Relaxed structures: Y8GaSb3Te4

One point defect at a time was put into Y8GaSb3Te4: Ga-on-Sb antisite; Te vacancy (site 2 of 2); B interstitial. The perfect cell has 32 atoms. Its lattice was held, and the atoms relaxed.

A neutral Ga-on-Sb antisite in Y8GaSb3Te4 (R-3m), 32-atom cell, relaxed in r2SCAN:
{"group": "C2/m", "cell": {"a": 15.101, "b": 8.719, "c": 15.157, "beta": 109.4}, "sites": [["Ga", "2a", 0, 0, 0], ["Ga", "2c", 0, 0, 0.5], ["Ga", "2d", 0, 0.5, 0.5], ["Sb", "2b", 0, 0.5, 0], ["Sb", "4e", 0.25, 0.25, 0], ["Sb", "4f", 0.25, 0.25, 0.5], ["Te", "4i", 0.2486, 0.5, 0.7452], ["Te", "4i", 0.2489, 0.5, 0.2491], ["Te", "8j", 0.0002, 0.2507, 0.7505], ["Y", "4i", 0.1205, 0, 0.3872], ["Y", "4i", 0.1211, 0, 0.8848], ["Y", "4i", 0.1212, 0.5, 0.3862], ["Y", "4i", 0.1278, 0.5, 0.8801], ["Y", "8j", 0.1145, 0.2483, 0.6114], ["Y", "8j", 0.1189, 0.2378, 0.1164]]}

A neutral Ga-on-Sb antisite in Y8GaSb3Te4 (R-3m), 32-atom cell, relaxed in PBEsol:
{"group": "C2/m", "cell": {"a": 14.881, "b": 8.591, "c": 14.913, "beta": 109.43}, "sites": [["Ga", "2a", 0, 0, 0], ["Ga", "2c", 0, 0, 0.5], ["Ga", "2d", 0, 0.5, 0.5], ["Sb", "2b", 0, 0.5, 0], ["Sb", "4e", 0.25, 0.25, 0], ["Sb", "4f", 0.25, 0.25, 0.5], ["Te", "4i", 0.2483, 0.5, 0.7443], ["Te", "4i", 0.2491, 0.5, 0.2492], ["Te", "8j", 0.0001, 0.2505, 0.7502], ["Y", "4i", 0.1214, 0, 0.385], ["Y", "4i", 0.1215, 0, 0.8832], ["Y", "4i", 0.1222, 0.5, 0.3838], ["Y", "4i", 0.1273, 0.5, 0.8788], ["Y", "8j", 0.1168, 0.248, 0.6142], ["Y", "8j", 0.1198, 0.2394, 0.1179]]}

A neutral Te vacancy (site 2 of 2) in Y8GaSb3Te4 (R-3m), 32-atom cell, relaxed in r2SCAN:
{"group": "C2/m", "cell": {"a": 15.101, "b": 8.719, "c": 15.157, "beta": 109.4}, "sites": [["Ga", "4i", 0.2484, 0, 0.2484], ["Sb", "4i", 0.2475, 0.5, 0.2455], ["Sb", "8j", 0.0008, 0.2496, 0.7518], ["Te", "2b", 0, 0.5, 0], ["Te", "2c", 0, 0, 0.5], ["Te", "2d", 0, 0.5, 0.5], ["Te", "4e", 0.25, 0.25, 0], ["Te", "4f", 0.25, 0.25, 0.5], ["Y", "4i", 0.1224, 0.5, 0.3679], ["Y", "4i", 0.1238, 0, 0.8708], ["Y", "4i", 0.1282, 0, 0.3633], ["Y", "4i", 0.13, 0.5, 0.8657], ["Y", "8j", 0.1294, 0.2353, 0.1316], ["Y", "8j", 0.1331, 0.2605, 0.6363]]}

A neutral Te vacancy (site 2 of 2) in Y8GaSb3Te4 (R-3m), 32-atom cell, relaxed in PBEsol:
{"group": "C2/m", "cell": {"a": 14.881, "b": 8.591, "c": 14.913, "beta": 109.43}, "sites": [["Ga", "4i", 0.2486, 0, 0.2482], ["Sb", "4i", 0.2474, 0.5, 0.2446], ["Sb", "8j", 0.0006, 0.2498, 0.7516], ["Te", "2b", 0, 0.5, 0], ["Te", "2c", 0, 0, 0.5], ["Te", "2d", 0, 0.5, 0.5], ["Te", "4e", 0.25, 0.25, 0], ["Te", "4f", 0.25, 0.25, 0.5], ["Y", "4i", 0.1231, 0.5, 0.3691], ["Y", "4i", 0.1233, 0, 0.8721], ["Y", "4i", 0.1279, 0, 0.3649], ["Y", "4i", 0.1291, 0.5, 0.8678], ["Y", "8j", 0.1282, 0.2362, 0.1298], ["Y", "8j", 0.1318, 0.2586, 0.6346]]}

A neutral B interstitial in Y8GaSb3Te4 (R-3m), 32-atom cell, relaxed in r2SCAN:
33
Lattice="-8.7186 0 0 4.3593 -7.5505 0 0 5.0337 14.2972" pbc="T T T"
Sb 2.108 -3.797 0.044
Ga -0.042 -0.014 0
Y -4.394 -5.176 1.621
Y -6.707 -1.205 1.648
Y -2.154 -1.199 1.603
Y -0.111 -5.07 1.67
Te 2.11 -6.284 3.521
Te -4.35 -2.513 3.508
Te -0.135 -2.538 3.497
Te -6.604 1.242 3.592
Y 2.067 -3.684 5.279
Y -0.142 -0.088 5.394
Y -2.127 -3.827 5.514
Y -4.343 0.041 5.458
Sb -6.613 -1.079 7.029
Sb -0.156 2.419 7.061
Ga -4.251 2.473 7.098
Sb -2.259 -1.352 7.237
B 2.045 -4.231 7.67
Y -4.739 -2.694 8.749
Y 0.171 -2.714 8.739
Y -6.477 1.349 8.794
Y -2.292 1.193 8.971
Te -2.254 -3.743 10.656
Te -4.487 -0.085 10.714
Te 0.009 -0.041 10.745
Te -2.267 3.731 10.942
Y -2.346 -1.33 12.637
Y -4.484 2.48 12.597
Y 2.205 -1.325 12.705
Y -0.023 2.605 12.662
Sb -2.252 1.25 14.264
Sb -4.454 5.005 14.286

A neutral B interstitial in Y8GaSb3Te4 (R-3m), 32-atom cell, relaxed in PBEsol:
33
Lattice="-8.5913 0 0 4.2957 -7.4403 0 0 4.9602 14.0638" pbc="T T T"
Sb 2.078 -3.747 0.049
Y -4.326 -5.094 1.616
Y -6.593 -1.198 1.647
Y -2.135 -1.19 1.588
Y -0.112 -5.006 1.661
Te -4.278 -2.48 3.439
Te -0.143 -2.502 3.434
Te 2.079 -6.214 3.456
Te -6.51 1.218 3.546
Y 2.044 -3.658 5.124
Y -0.132 -0.09 5.302
Y -2.118 -3.761 5.409
Y -4.289 0.019 5.355
Sb -6.513 -1.132 6.923
Sb -0.169 2.408 6.951
Ga -4.184 2.457 6.978
Sb -2.223 -1.316 7.134
B 2.013 -4.066 7.547
Y 0.13 -2.653 8.653
Y -4.609 -2.625 8.667
Y -6.403 1.308 8.65
Y -2.255 1.202 8.837
Te -2.22 -3.695 10.479
Te -4.419 -0.079 10.534
Te 0.008 -0.042 10.566
Te -2.228 3.671 10.76
Y -2.298 -1.302 12.406
Y -4.42 2.434 12.369
Y -0.019 2.542 12.431
Y 2.162 -1.302 12.476
Sb -2.218 1.228 14.029
Sb -4.391 4.926 14.044
Ga -0.037 4.941 14.057
